Relaxed structures: Mo

In pure Mo, a fraction x of the Mo atoms was replaced by Ta. Every composition used one cell of 4 atoms, and the atoms and the lattice relaxed.

Mo (Im-3m), relaxed in optB86b-vdW (VASP):
{"group": "Im-3m", "cell": {"a": 3.147}, "sites": [["Mo", "2a", 0, 0, 0]]}

TaMo (Pm-3m), relaxed in optB86b-vdW (VASP):
{"group": "Pm-3m", "cell": {"a": 3.213}, "sites": [["Mo", "1a", 0, 0, 0], ["Ta", "1b", 0.5, 0.5, 0.5]]}
